Computed properties of La2PdCuGe2 (P-6m2)

This crystal was derived from La2NiCuGe2 (P-6m2) by replacing Ni by Pd.

How was it computed?
We optimised the atoms and lattice with plane-wave r2SCAN in our DFT code, keeping the symmetry. For comparison we relaxed it with the hybrid HSE06 (our DFT code).

Computing times, on virtual CPUs of a shared AMD EPYC server
Method | k-points | One run
r2SCAN (our DFT code) | 10×10×5 | 56 s on 1 CPU
LAK (VASP) | 10×10×5 | not given
HSE06 (our DFT code) | 8×8×4 | 80 s on 4 CPUs
HISS+SOC (our DFT code) | 8×8×4 | 3.4 min on 16 CPUs
One run is the wall time to compute the 6-atom cell from scratch, at fixed geometry with those k-points, plus any analysis of its bands, orbitals and charges, which differs between methods.

The plasma energy is the unscreened one, from the bands' slopes on the Fermi surface, which was sampled on a fine grid of its own, and not on the k-mesh. It is not the plasmon's energy, which is shifted by transitions between bands. Among metals that have been measured, Drude fits to optical data mostly come within 10% of such values for simple and noble metals. They are up to about 40% lower for transition metals and their compounds, and lower still for strongly correlated ones. The mean over directions is a root mean square, and can be far from the value in any one direction: here the values in the basal plane and along c differ by a factor of up to 4.5. The resistivity is only the part that phonons cause in a perfect, ordered crystal, by the Boltzmann equation with harmonic phonons and no thermal expansion. In tests, half of 74 compounds measured 1.1 to 2 times r2SCAN's value, or 1.2 to 2.1 times PBEsol's, in part from their defects. A quarter measured more, carbides often several times as much, and a few about a third less than was computed. The mean over directions is the inverse of the mean conductivity, and is near a polycrystal's value. HSE06 tends to make a metal's bands too wide and its moments too large, so a GGA is often nearer to measurement.

Where are the atoms?
data_La2PdCuGe2
_symmetry_space_group_name_H-M 'P-6m2'
_symmetry_Int_Tables_number 187
_cell_length_a 4.313
_cell_length_b 4.313
_cell_length_c 8.452
_cell_angle_alpha 90
_cell_angle_beta 90
_cell_angle_gamma 120
loop_
_atom_site_label
_atom_site_fract_x
_atom_site_fract_y
_atom_site_fract_z
Pd1 0.3333 0.6667 0
Cu1 0.6667 0.3333 0.5
Ge1 0.3333 0.6667 0.5
Ge2 0.6667 0.3333 0
La1 0 0 0.2493

What does the calculation predict?
Property | r2SCAN | HSE06
Formation energy (eV/atom) | −0.876 | −0.923
Volume per atom (Å³) | 22.69 | 22.76
Resistivity from phonons at 300 K (mean over directions), in μΩ cm | 48.0 | n/a
Drude plasma energy (mean over directions), in eV | 2.93 | n/a

It has no band gap in r2SCAN. It has none in HSE06 or HISS+SOC either. PBEsol in our DFT code disagrees on the resistivity from phonons at 300 K (mean over directions), giving 75.1 μΩ cm.

What is known of its stability?
At 0 K, r2SCAN finds no imaginary vibration in a supercell of 192 atoms, though the machine-learned potential PET-OMat-S finds it unstable, with imaginary vibration at the zone centre (down to 34i cm⁻¹).